Relaxed structures: GeO2

Biaxial strain was applied to GeO2 in the (001) plane. Positive strain is tensile. The atoms and the rest of the lattice relaxed, so that the only stress is the imposed one.

GeO2 (Pbcn), -1.5% biaxial strain in the (001) plane, relaxed in r2SCAN (our DFT code):
{"group": "Pbcn", "cell": {"a": 4.246, "b": 5.246, "c": 4.821}, "sites": [["Ge", "4c", 0, 0.156, 0.75], ["O", "8d", 0.233, 0.1132, 0.0797]]}

GeO2 (Pbcn), -1.5% biaxial strain in the (001) plane, relaxed in PBEsol (our DFT code):
{"group": "Pbcn", "cell": {"a": 4.261, "b": 5.265, "c": 4.843}, "sites": [["Ge", "4c", 0, 0.1566, 0.75], ["O", "8d", 0.2337, 0.1119, 0.0789]]}

GeO2 (Pbcn), -1.5% biaxial strain in the (001) plane, relaxed in LAK (VASP):
{"group": "Pbcn", "cell": {"a": 4.27, "b": 5.272, "c": 4.845}, "sites": [["Ge", "4c", 0, 0.1562, 0.75], ["O", "8d", 0.232, 0.1136, 0.08]]}

GeO2 (Pbcn), -0.75% biaxial strain in the (001) plane, relaxed in r2SCAN (our DFT code):
{"group": "Pbcn", "cell": {"a": 4.278, "b": 5.286, "c": 4.796}, "sites": [["Ge", "4c", 0, 0.1569, 0.75], ["O", "8d", 0.2325, 0.1132, 0.0795]]}

GeO2 (Pbcn), -0.75% biaxial strain in the (001) plane, relaxed in PBEsol (our DFT code):
{"group": "Pbcn", "cell": {"a": 4.293, "b": 5.305, "c": 4.816}, "sites": [["Ge", "4c", 0, 0.1575, 0.75], ["O", "8d", 0.2332, 0.1118, 0.0788]]}

GeO2 (Pbcn), -0.75% biaxial strain in the (001) plane, relaxed in LAK (VASP):
{"group": "Pbcn", "cell": {"a": 4.302, "b": 5.312, "c": 4.819}, "sites": [["Ge", "4c", 0, 0.1596, 0.75], ["O", "8d", 0.2309, 0.1129, 0.0799]]}

GeO2 (Pbcn), +0.75% biaxial strain in the (001) plane, relaxed in r2SCAN (our DFT code):
{"group": "Pbcn", "cell": {"a": 4.343, "b": 5.366, "c": 4.746}, "sites": [["Ge", "4c", 0, 0.1588, 0.75], ["O", "8d", 0.2314, 0.1134, 0.0791]]}

GeO2 (Pbcn), +0.75% biaxial strain in the (001) plane, relaxed in PBEsol (our DFT code):
{"group": "Pbcn", "cell": {"a": 4.358, "b": 5.385, "c": 4.766}, "sites": [["Ge", "4c", 0, 0.1593, 0.75], ["O", "8d", 0.2321, 0.1119, 0.0785]]}

GeO2 (Pbcn), +0.75% biaxial strain in the (001) plane, relaxed in LAK (VASP):
{"group": "Pbcn", "cell": {"a": 4.367, "b": 5.392, "c": 4.776}, "sites": [["Ge", "4c", 0, 0.1586, 0.75], ["O", "8d", 0.2303, 0.1138, 0.0796]]}

GeO2 (Pbcn), +1.5% biaxial strain in the (001) plane, relaxed in r2SCAN (our DFT code):
{"group": "Pbcn", "cell": {"a": 4.375, "b": 5.406, "c": 4.722}, "sites": [["Ge", "4c", 0, 0.1599, 0.75], ["O", "8d", 0.2308, 0.1135, 0.0789]]}

GeO2 (Pbcn), +1.5% biaxial strain in the (001) plane, relaxed in PBEsol (our DFT code):
{"group": "Pbcn", "cell": {"a": 4.391, "b": 5.425, "c": 4.741}, "sites": [["Ge", "4c", 0, 0.1603, 0.75], ["O", "8d", 0.2315, 0.112, 0.0783]]}

GeO2 (Pbcn), +1.5% biaxial strain in the (001) plane, relaxed in LAK (VASP):
{"group": "Pbcn", "cell": {"a": 4.4, "b": 5.432, "c": 4.753}, "sites": [["Ge", "4c", 0, 0.1595, 0.75], ["O", "8d", 0.2298, 0.1139, 0.0793]]}

GeO2 (Pbcn), +1.5% biaxial strain in the (001) plane, other dimensions held, relaxed in r2SCAN (our DFT code):
{"group": "Pbcn", "cell": {"a": 4.375, "b": 5.406, "c": 4.771}, "sites": [["Ge", "4c", 0, 0.1585, 0.75], ["O", "8d", 0.2303, 0.114, 0.079]]}

GeO2 (Pbcn), +1.5% biaxial strain in the (001) plane, other dimensions held, relaxed in PBEsol (our DFT code):
{"group": "Pbcn", "cell": {"a": 4.391, "b": 5.425, "c": 4.791}, "sites": [["Ge", "4c", 0, 0.1589, 0.75], ["O", "8d", 0.2311, 0.1126, 0.0784]]}

GeO2 (Pbcn), +1.5% biaxial strain in the (001) plane, other dimensions held, relaxed in LAK (VASP):
{"group": "Pbcn", "cell": {"a": 4.4, "b": 5.432, "c": 4.797}, "sites": [["Ge", "4c", 0, 0.1584, 0.75], ["O", "8d", 0.2293, 0.1144, 0.0793]]}
